Relaxed structures: Cu3Al

In Cu3Al, one Al atom in 8 was replaced by Ti or Ru. All runs used one cell of 32 atoms, in which the atoms and the lattice relaxed.

Ti substituting for Al in Cu3Al (Fm-3m), 1 in 8, relaxed in r2SCAN (our DFT code):
{"group": "Fm-3m", "cell": {"a": 11.59}, "sites": [["Al", "4a", 0, 0, 0], ["Al", "24d", 0, 0.25, 0.25], ["Cu", "8c", 0.25, 0.25, 0.25], ["Cu", "24e", 0, 0, 0.2519], ["Cu", "32f", 0.1247, 0.1247, 0.1247], ["Cu", "32f", 0.1274, 0.1274, 0.3726], ["Ti", "4b", 0, 0, 0.5]]}

Ti substituting for Al in Cu3Al (Fm-3m), 1 in 8, relaxed in PBEsol (our DFT code):
{"group": "Fm-3m", "cell": {"a": 11.558}, "sites": [["Al", "4a", 0, 0, 0], ["Al", "24d", 0, 0.25, 0.25], ["Cu", "8c", 0.25, 0.25, 0.25], ["Cu", "24e", 0, 0, 0.2524], ["Cu", "32f", 0.1246, 0.1246, 0.1246], ["Cu", "32f", 0.1273, 0.1273, 0.3727], ["Ti", "4b", 0, 0, 0.5]]}

Ti substituting for Al in Cu3Al (Fm-3m), 1 in 8, relaxed in r2SCAN+SOC (our DFT code):
{"group": "Fm-3m", "cell": {"a": 11.59}, "sites": [["Al", "4a", 0, 0, 0], ["Al", "24d", 0, 0.25, 0.25], ["Cu", "8c", 0.25, 0.25, 0.25], ["Cu", "24e", 0, 0, 0.2519], ["Cu", "32f", 0.1248, 0.1248, 0.1248], ["Cu", "32f", 0.1274, 0.1274, 0.3726], ["Ti", "4b", 0, 0, 0.5]]}

Ru substituting for Al in Cu3Al (Fm-3m), 1 in 8, relaxed in r2SCAN (our DFT code):
{"group": "Fm-3m", "cell": {"a": 11.565}, "sites": [["Al", "4a", 0, 0, 0], ["Al", "24d", 0, 0.25, 0.25], ["Cu", "8c", 0.25, 0.25, 0.25], ["Cu", "24e", 0, 0, 0.2527], ["Cu", "32f", 0.1244, 0.1244, 0.1244], ["Cu", "32f", 0.1262, 0.1262, 0.3738], ["Ru", "4b", 0, 0, 0.5]]}

Ru substituting for Al in Cu3Al (Fm-3m), 1 in 8, relaxed in PBEsol (our DFT code):
{"group": "Fm-3m", "cell": {"a": 11.535}, "sites": [["Al", "4a", 0, 0, 0], ["Al", "24d", 0, 0.25, 0.25], ["Cu", "8c", 0.25, 0.25, 0.25], ["Cu", "24e", 0, 0, 0.2533], ["Cu", "32f", 0.1244, 0.1244, 0.1244], ["Cu", "32f", 0.1262, 0.1262, 0.3738], ["Ru", "4b", 0, 0, 0.5]]}

Ru substituting for Al in Cu3Al (Fm-3m), 1 in 8, relaxed in LDA (VASP):
{"group": "Fm-3m", "cell": {"a": 11.422}, "sites": [["Al", "4a", 0, 0, 0], ["Al", "24d", 0, 0.25, 0.25], ["Cu", "8c", 0.25, 0.25, 0.25], ["Cu", "24e", 0, 0, 0.2533], ["Cu", "32f", 0.1243, 0.1243, 0.1243], ["Cu", "32f", 0.1263, 0.1263, 0.3737], ["Ru", "4b", 0, 0, 0.5]]}

Ru substituting for Al in Cu3Al (Fm-3m), 1 in 8, relaxed in r2SCAN+SOC (our DFT code):
{"group": "Fm-3m", "cell": {"a": 11.564}, "sites": [["Al", "4a", 0, 0, 0], ["Al", "24d", 0, 0.25, 0.25], ["Cu", "8c", 0.25, 0.25, 0.25], ["Cu", "24e", 0, 0, 0.2527], ["Cu", "32f", 0.1244, 0.1244, 0.1244], ["Cu", "32f", 0.1262, 0.1262, 0.3738], ["Ru", "4b", 0, 0, 0.5]]}
